Relaxed structures: Si

In pure Si at 2.5 GPa, every Si atom was replaced by C, Ge or Sn. Each began in the structure of Si, and the atoms and the lattice relaxed at 2.5 GPa within its symmetry.

C (R-3), at 2.5 GPa, relaxed in PBE (GPAW):
{"group": "R-3", "cell": {"a": 6.344, "c": 3.864}, "sites": [["C", "6c", 0, 0, 0.3007], ["C", "18f", 0.0396, 0.2697, 0.27]]}

Ge (R-3), at 2.5 GPa, relaxed in PBE (GPAW):
{"group": "R-3", "cell": {"a": 9.901, "c": 5.866}, "sites": [["Ge", "6c", 0, 0, 0.2829], ["Ge", "18f", 0.0381, 0.267, 0.234]]}

Sn (R-3), at 2.5 GPa, relaxed in PBE (GPAW):
{"group": "R-3", "cell": {"a": 11.258, "c": 6.516}, "sites": [["Sn", "6c", 0, 0, 0.2779], ["Sn", "18f", 0.0498, 0.2697, 0.1955]]}
